Relaxed structures: SnReS3Se

A uniaxial stress strained SnReS3Se along [0001]. Positive strain is tensile. The atoms and the rest of the lattice relaxed, so that the only stress is the imposed one.

SnReS3Se (P3m1), -1.2% uniaxial strain along [0001], relaxed in PBE+D3(BJ) (GPAW):
{"group": "P3m1", "cell": {"a": 3.443, "c": 11.699}, "sites": [["Re", "1a", 0, 0, 0.7474], ["S", "1a", 0, 0, 0.3967], ["S", "1c", "2/3", "1/3", 0.628], ["S", "1c", "2/3", "1/3", 0.8669], ["Se", "1a", 0, 0, 0.1031], ["Sn", "1c", "2/3", "1/3", 0.2579]]}

SnReS3Se (P3m1), +1.2% uniaxial strain along [0001], relaxed in PBE+D3(BJ) (GPAW):
{"group": "P3m1", "cell": {"a": 3.434, "c": 11.984}, "sites": [["Re", "1a", 0, 0, 0.7471], ["S", "1a", 0, 0, 0.3944], ["S", "1c", "2/3", "1/3", 0.63], ["S", "1c", "2/3", "1/3", 0.8643], ["Se", "1a", 0, 0, 0.1057], ["Sn", "1c", "2/3", "1/3", 0.2585]]}

SnReS3Se (P3m1), +2.4% uniaxial strain along [0001], relaxed in PBE+D3(BJ) (GPAW):
{"group": "P3m1", "cell": {"a": 3.431, "c": 12.126}, "sites": [["Re", "1a", 0, 0, 0.7472], ["S", "1a", 0, 0, 0.3929], ["S", "1c", "2/3", "1/3", 0.6312], ["S", "1c", "2/3", "1/3", 0.8632], ["Se", "1a", 0, 0, 0.107], ["Sn", "1c", "2/3", "1/3", 0.2585]]}

SnReS3Se (P3m1), +2.4% uniaxial strain along [0001], other dimensions held, relaxed in PBE+D3(BJ) (GPAW):
{"group": "P3m1", "cell": {"a": 3.438, "c": 12.126}, "sites": [["Re", "1a", 0, 0, 0.7474], ["S", "1a", 0, 0, 0.3925], ["S", "1c", "2/3", "1/3", 0.6316], ["S", "1c", "2/3", "1/3", 0.8632], ["Se", "1a", 0, 0, 0.1071], ["Sn", "1c", "2/3", "1/3", 0.2582]]}
